Relaxed structures: Pb2Sn2STe3

In Pb2Sn2STe3, every Pb atom was replaced by Ge or Cd. Each began in the structure of Pb2Sn2STe3, and the atoms and the lattice relaxed within its symmetry.

Pb2Sn2STe3 (P4/mmm), unstable to distortion according to a learned potential, relaxed in PBEsol (GPAW):
{"group": "P4/mmm", "cell": {"a": 4.428, "c": 12.416}, "sites": [["Pb", "2g", 0, 0, 0.265], ["S", "1b", 0, 0, 0.5], ["Sn", "1c", 0.5, 0.5, 0], ["Sn", "1d", 0.5, 0.5, 0.5], ["Te", "1a", 0, 0, 0], ["Te", "2h", 0.5, 0.5, 0.2502]]}

Pb2Sn2STe3 (P4/mmm), unstable to distortion according to a learned potential, relaxed in SCAN (GPAW):
{"group": "P4/mmm", "cell": {"a": 4.467, "c": 12.538}, "sites": [["Pb", "2g", 0, 0, 0.2651], ["S", "1b", 0, 0, 0.5], ["Sn", "1c", 0.5, 0.5, 0], ["Sn", "1d", 0.5, 0.5, 0.5], ["Te", "1a", 0, 0, 0], ["Te", "2h", 0.5, 0.5, 0.251]]}

Pb2Sn2STe3 (P4/mmm), unstable to distortion according to a learned potential, relaxed in WC (SIESTA):
{"group": "P4/mmm", "cell": {"a": 4.459, "c": 12.516}, "sites": [["Pb", "2g", 0, 0, 0.2649], ["S", "1b", 0, 0, 0.5], ["Sn", "1c", 0.5, 0.5, 0], ["Sn", "1d", 0.5, 0.5, 0.5], ["Te", "1a", 0, 0, 0], ["Te", "2h", 0.5, 0.5, 0.2498]]}

Ge2Sn2STe3 (P4/mmm), unstable to distortion according to a learned potential, relaxed in PBEsol (GPAW):
{"group": "P4/mmm", "cell": {"a": 4.215, "c": 11.999}, "sites": [["Ge", "2g", 0, 0, 0.267], ["S", "1b", 0, 0, 0.5], ["Sn", "1c", 0.5, 0.5, 0], ["Sn", "1d", 0.5, 0.5, 0.5], ["Te", "1a", 0, 0, 0], ["Te", "2h", 0.5, 0.5, 0.2505]]}

Ge2Sn2STe3 (P4/mmm), unstable to distortion according to a learned potential, relaxed in WC (SIESTA):
{"group": "P4/mmm", "cell": {"a": 4.262, "c": 12.116}, "sites": [["Ge", "2g", 0, 0, 0.267], ["S", "1b", 0, 0, 0.5], ["Sn", "1c", 0.5, 0.5, 0], ["Sn", "1d", 0.5, 0.5, 0.5], ["Te", "1a", 0, 0, 0], ["Te", "2h", 0.5, 0.5, 0.2505]]}

Cd2Sn2STe3 (P4/mmm), unstable to distortion according to a learned potential, relaxed in PBEsol (GPAW):
{"group": "P4/mmm", "cell": {"a": 4.219, "c": 12.147}, "sites": [["Cd", "2g", 0, 0, 0.2704], ["S", "1b", 0, 0, 0.5], ["Sn", "1c", 0.5, 0.5, 0], ["Sn", "1d", 0.5, 0.5, 0.5], ["Te", "1a", 0, 0, 0], ["Te", "2h", 0.5, 0.5, 0.2509]]}

Cd2Sn2STe3 (P4/mmm), unstable to distortion according to a learned potential, relaxed in SCAN (GPAW):
{"group": "P4/mmm", "cell": {"a": 4.255, "c": 12.285}, "sites": [["Cd", "2g", 0, 0, 0.2717], ["S", "1b", 0, 0, 0.5], ["Sn", "1c", 0.5, 0.5, 0], ["Sn", "1d", 0.5, 0.5, 0.5], ["Te", "1a", 0, 0, 0], ["Te", "2h", 0.5, 0.5, 0.2514]]}

Cd2Sn2STe3 (P4/mmm), unstable to distortion according to a learned potential, relaxed in WC (SIESTA):
{"group": "P4/mmm", "cell": {"a": 4.252, "c": 12.196}, "sites": [["Cd", "2g", 0, 0, 0.2698], ["S", "1b", 0, 0, 0.5], ["Sn", "1c", 0.5, 0.5, 0], ["Sn", "1d", 0.5, 0.5, 0.5], ["Te", "1a", 0, 0, 0], ["Te", "2h", 0.5, 0.5, 0.2506]]}

Cd2Sn2STe3 (P4/mmm), held on the lattice of Pb2Sn2STe3, relaxed in r2SCAN (VASP):
{"group": "P4/mmm", "cell": {"a": 4.488, "c": 12.631}, "sites": [["Cd", "2g", 0, 0, 0.2749], ["S", "1b", 0, 0, 0.5], ["Sn", "1c", 0.5, 0.5, 0], ["Sn", "1d", 0.5, 0.5, 0.5], ["Te", "1a", 0, 0, 0], ["Te", "2h", 0.5, 0.5, 0.2531]]}

Cd2Sn2STe3 (P4/mmm), held on the lattice of Pb2Sn2STe3, relaxed in PBEsol (GPAW):
{"group": "P4/mmm", "cell": {"a": 4.419, "c": 12.447}, "sites": [["Cd", "2g", 0, 0, 0.2732], ["S", "1b", 0, 0, 0.5], ["Sn", "1c", 0.5, 0.5, 0], ["Sn", "1d", 0.5, 0.5, 0.5], ["Te", "1a", 0, 0, 0], ["Te", "2h", 0.5, 0.5, 0.2524]]}

Cd2Sn2STe3 (P4/mmm), held on the lattice of Pb2Sn2STe3, relaxed in WC (SIESTA):
{"group": "P4/mmm", "cell": {"a": 4.451, "c": 12.546}, "sites": [["Cd", "2g", 0, 0, 0.2729], ["S", "1b", 0, 0, 0.5], ["Sn", "1c", 0.5, 0.5, 0], ["Sn", "1d", 0.5, 0.5, 0.5], ["Te", "1a", 0, 0, 0], ["Te", "2h", 0.5, 0.5, 0.2521]]}
